Relaxed structures: Mg6CdZnO8

In Mg6CdZnO8, every O atom was replaced by S or Se. Each began in the structure of Mg6CdZnO8, and the atoms and the lattice relaxed within its symmetry.

Mg6CdZnO8 (Cmmm), relaxed in revPBE+D3 (SIESTA):
{"group": "Cmmm", "cell": {"a": 6.146, "b": 17.399, "c": 3.061}, "sites": [["Cd", "2b", 0, 0.5, 0], ["Mg", "4i", 0, 0.25, 0], ["Mg", "8q", 0.2454, 0.1281, 0.5], ["O", "4f", 0.25, 0.25, 0.5], ["O", "4h", 0.2279, 0, 0.5], ["O", "4i", 0, 0.1291, 0], ["O", "4i", 0, 0.3688, 0], ["Zn", "2a", 0, 0, 0]]}

Mg6CdZnS8 (Cmmm), relaxed in revPBE+D3 (SIESTA):
{"group": "Cmmm", "cell": {"a": 7.424, "b": 21.04, "c": 3.705}, "sites": [["Cd", "2b", 0, 0.5, 0], ["Mg", "4i", 0, 0.2493, 0], ["Mg", "8q", 0.2476, 0.125, 0.5], ["S", "4f", 0.25, 0.25, 0.5], ["S", "4h", 0.2345, 0, 0.5], ["S", "4i", 0, 0.1253, 0], ["S", "4i", 0, 0.3732, 0], ["Zn", "2a", 0, 0, 0]]}

Mg6CdZnSe8 (Cmmm), relaxed in revPBE+D3 (SIESTA):
{"group": "Cmmm", "cell": {"a": 7.82, "b": 22.17, "c": 3.903}, "sites": [["Cd", "2b", 0, 0.5, 0], ["Mg", "4i", 0, 0.2491, 0], ["Mg", "8q", 0.2481, 0.1248, 0.5], ["Se", "4f", 0.25, 0.25, 0.5], ["Se", "4h", 0.2361, 0, 0.5], ["Se", "4i", 0, 0.125, 0], ["Se", "4i", 0, 0.3737, 0], ["Zn", "2a", 0, 0, 0]]}
